Relaxed structures: SrPd4Si2

One point defect at a time was put into SrPd4Si2: Pd vacancy; B interstitial. The perfect cell has 28 atoms. Its lattice was held, and the atoms relaxed.

A neutral Pd vacancy in SrPd4Si2 (P42/mnm), 28-atom cell, relaxed in r2SCAN:
27
Lattice="0 0 7.5109 7.9539 0 0 0 7.9539 0" pbc="T T T"
Pd 4.609 1.313 0
Si 2.251 1.923 0
Pd 6.487 3.377 0
Si 5.732 5.812 0
Pd 3.254 6.592 0
Sr 7.927 7.922 0
Pd 0.675 2.652 1.73
Pd 7.385 5.349 1.818
Si 6.143 1.85 1.864
Sr 3.922 3.974 1.851
Si 1.811 6.187 1.902
Pd 5.36 7.301 1.914
Pd 2.609 0.626 2.001
Sr 7.911 0.052 3.755
Pd 4.641 1.399 3.755
Si 2.064 2.266 3.755
Pd 6.654 3.338 3.755
Pd 1.367 4.616 3.755
Si 5.864 5.719 3.755
Pd 3.377 6.54 3.755
Pd 2.609 0.626 5.51
Si 6.143 1.85 5.647
Si 1.811 6.187 5.609
Pd 5.36 7.301 5.597
Sr 3.922 3.974 5.659
Pd 7.385 5.349 5.692
Pd 0.675 2.652 5.781

A neutral Pd vacancy in SrPd4Si2 (P42/mnm), 28-atom cell, relaxed in PBEsol:
27
Lattice="0 0 7.5136 7.8542 0 0 0 7.8542 0" pbc="T T T"
Pd 4.555 1.284 0
Si 2.219 1.919 0
Pd 6.415 3.329 0
Si 5.651 5.744 0
Pd 3.218 6.526 0
Sr 7.826 7.829 0
Pd 0.672 2.64 1.73
Pd 7.281 5.267 1.809
Si 6.073 1.818 1.867
Sr 3.882 3.924 1.854
Si 1.776 6.099 1.889
Pd 5.28 7.212 1.921
Pd 2.586 0.621 1.992
Sr 7.822 0.044 3.757
Pd 4.578 1.374 3.757
Si 2.053 2.236 3.757
Pd 6.591 3.289 3.757
Pd 1.331 4.565 3.757
Si 5.785 5.644 3.757
Pd 3.325 6.467 3.757
Pd 2.586 0.621 5.522
Si 6.073 1.818 5.646
Si 1.776 6.099 5.625
Pd 5.28 7.212 5.593
Sr 3.882 3.924 5.66
Pd 7.281 5.267 5.704
Pd 0.672 2.64 5.783

A neutral B interstitial in SrPd4Si2 (P42/mnm), 28-atom cell, relaxed in r2SCAN:
29
Lattice="0 0 7.5109 7.9539 0 0 0 7.9539 0" pbc="T T T"
Pd 4.522 1.347 0.003
Sr 7.918 7.949 0.014
Pd 2.458 0.725 1.878
Si 6.108 1.81 1.878
Pd 0.55 2.677 1.878
Sr 3.919 3.949 1.878
Pd 7.225 5.261 1.878
Si 1.571 5.935 1.878
B 3.365 6.852 1.878
Pd 5.374 7.302 1.878
Sr 7.918 7.949 3.742
Pd 4.522 1.347 3.753
Si 2.087 2.187 3.777
Pd 6.485 3.306 3.776
Pd 1.327 4.579 3.821
Si 5.791 5.741 3.78
Pd 3.414 6.541 3.921
Pd 2.502 0.63 5.633
Si 6.072 1.754 5.633
Pd 0.544 2.585 5.633
Sr 3.929 3.924 5.633
Pd 7.29 5.298 5.633
Si 1.711 6.131 5.633
Pd 5.414 7.324 5.633
Pd 3.414 6.541 7.345
Pd 1.327 4.579 7.445
Si 2.087 2.187 7.489
Pd 6.485 3.306 7.49
Si 5.791 5.741 7.487

A neutral B interstitial in SrPd4Si2 (P42/mnm), 28-atom cell, relaxed in PBEsol:
29
Lattice="0 0 7.5136 7.8542 0 0 0 7.8542 0" pbc="T T T"
Pd 4.468 1.32 0.016
Sr 7.812 7.853 0.005
Pd 2.426 0.674 1.878
Si 6.052 1.804 1.878
Pd 0.557 2.65 1.878
Sr 3.865 3.892 1.878
Pd 7.124 5.173 1.878
Si 1.544 5.895 1.878
B 3.385 6.735 1.878
Pd 5.353 7.235 1.878
Pd 4.468 1.32 3.741
Si 2.071 2.153 3.77
Pd 6.422 3.262 3.791
Pd 1.291 4.53 3.812
Si 5.702 5.665 3.779
Sr 7.812 7.853 3.751
Pd 3.345 6.473 3.907
Pd 2.493 0.624 5.635
Si 5.989 1.729 5.635
Pd 0.552 2.564 5.635
Sr 3.866 3.876 5.635
Pd 7.187 5.228 5.635
Si 1.669 6.063 5.635
Pd 5.315 7.229 5.635
Pd 3.345 6.473 7.363
Si 2.071 2.153 7.5
Pd 6.422 3.262 7.479
Pd 1.291 4.53 7.458
Si 5.702 5.665 7.492
